Relaxed structures: Bi3SbTe6

One point defect at a time was put into Bi3SbTe6: Te vacancy (site 2 of 6); Te vacancy (site 5 of 6); Bi vacancy (site 3 of 3). The perfect cell has 30 atoms. Its lattice was held, and the atoms relaxed.

Bi3SbTe6 (Cm), relaxed in PBE+D3(BJ) (VASP):
{"group": "Cm", "cell": {"a": 7.547, "b": 4.357, "c": 20.273, "beta": 97.13}, "sites": [["Bi", "2a", 0.2, 0, 0.6001], ["Bi", "2a", 0.2994, 0.5, 0.3974], ["Bi", "2a", 0.3011, 0, 0.9032], ["Sb", "2a", 0.1996, 0.5, 0.0998], ["Te", "2a", 0.0016, 0, 0.0046], ["Te", "2a", 0.1032, 0, 0.3104], ["Te", "2a", 0.105, 0.5, 0.816], ["Te", "2a", 0.3944, 0, 0.1827], ["Te", "2a", 0.3961, 0.5, 0.6871], ["Te", "2a", 0.4997, 0, 0.4987]]}

A neutral Te vacancy (site 2 of 6) in Bi3SbTe6 (Cm), 30-atom cell, relaxed in PBE+D3(BJ) (VASP):
29
Lattice="0 7.5467 0 -6.5356 3.7734 0 -2.1785 1.2578 20.1159" pbc="T T T"
Bi -4.295 5.066 1.846
Bi -6.535 8.734 1.846
Bi -2.264 1.307 1.883
Te -6.531 6.337 3.618
Te -2.218 6.261 3.618
Te -4.345 2.508 3.652
Te -6.539 3.775 6.284
Te -2.179 3.775 6.286
Te -4.359 7.546 6.286
Bi -4.348 5.036 8.036
Bi -6.535 8.794 8.036
Bi -2.189 1.264 8.063
Te -4.365 2.52 10.092
Te -6.535 6.287 10.089
Te -2.176 6.29 10.089
Bi -6.552 3.783 12.133
Bi -2.18 3.755 12.147
Bi -4.342 7.557 12.147
Te -2.184 1.261 13.928
Te -4.356 5.03 13.894
Te -6.534 8.805 13.894
Te -4.396 2.538 16.471
Te -2.18 6.218 16.514
Te -6.475 6.326 16.514
Sb -2.172 3.401 18.173
Sb -6.83 3.943 18.161
Sb -4.031 7.728 18.173
Te -4.351 5.033 20.008
Te -6.534 8.799 20.008

A neutral Te vacancy (site 5 of 6) in Bi3SbTe6 (Cm), 30-atom cell, relaxed in PBE+D3(BJ) (VASP):
29
Lattice="0 7.5467 0 -6.5356 3.7734 0 -2.1785 1.2578 20.1159" pbc="T T T"
Bi -2.17 1.253 1.926
Bi -4.357 5.037 1.953
Bi -6.541 8.801 1.953
Te -4.357 2.516 3.723
Te -6.533 6.29 3.712
Te -2.178 6.286 3.712
Te -6.56 3.787 6.343
Te -2.136 3.803 6.378
Te -4.362 7.495 6.378
Bi -2.125 1.227 8.116
Bi -4.361 5.07 8.142
Bi -6.571 8.788 8.142
Te -6.534 6.3 10.112
Te -2.187 6.282 10.112
Bi -6.278 3.624 12.066
Bi -2.463 3.611 12.056
Bi -4.359 7.874 12.056
Te -2.116 1.222 13.847
Te -4.354 5.125 13.807
Te -6.616 8.755 13.807
Te -4.35 2.511 16.369
Te -6.536 6.289 16.414
Te -2.179 6.29 16.414
Sb -6.518 3.763 18.094
Sb -2.191 3.763 18.068
Sb -4.354 7.563 18.068
Te -2.172 1.254 20.018
Te -4.36 5.029 20.021
Te -6.535 8.809 20.021

A neutral Bi vacancy (site 3 of 3) in Bi3SbTe6 (Cm), 30-atom cell, spin-polarized, relaxed in PBE+D3(BJ) (VASP):
29
Lattice="0 7.5467 0 -6.5356 3.7734 0 -2.1785 1.2578 20.1159" pbc="T T T"
Bi -4.349 5.026 1.936
Bi -6.532 8.805 1.963
Bi -2.177 8.801 1.963
Te -6.526 6.283 3.737
Te -2.169 6.287 3.744
Te -4.35 10.055 3.744
Te -6.538 3.774 6.33
Te -4.359 7.548 6.33
Te -2.17 3.768 6.355
Bi -4.388 5.049 8.16
Bi -6.498 8.834 8.165
Bi -2.186 8.757 8.165
Te -4.318 2.536 10.145
Te -2.176 6.245 10.145
Te -6.571 6.309 10.121
Bi -4.358 7.553 12.237
Bi -6.541 11.318 12.237
Te -2.184 1.332 13.865
Te -4.339 5.021 13.947
Te -6.602 8.772 13.865
Te -6.509 6.273 16.269
Te -2.176 6.329 16.278
Te -4.391 10.04 16.278
Sb -2.186 3.777 17.894
Sb -4.352 7.554 18.023
Sb -6.539 11.312 18.023
Te -2.168 1.265 19.952
Te -4.348 5.026 19.967
Te -6.536 8.792 19.952
